Relaxed structures: GaAlN2

In GaAlN2, every N atom was replaced by P or As. Each began in the structure of GaAlN2, and the atoms and the lattice relaxed within its symmetry.

GaAlAs2 (P3m1), relaxed in PBEsol (VASP):
{"group": "P3m1", "cell": {"a": 4.001, "c": 13.169}, "sites": [["Al", "1a", 0, 0, 0.4997], ["Al", "1b", "1/3", "2/3", 0.75], ["As", "1a", 0, 0, 0.1875], ["As", "1a", 0, 0, 0.6871], ["As", "1b", "1/3", "2/3", 0.4371], ["As", "1b", "1/3", "2/3", 0.9376], ["Ga", "1a", 0, 0, 0.0007], ["Ga", "1b", "1/3", "2/3", 0.2502]]}
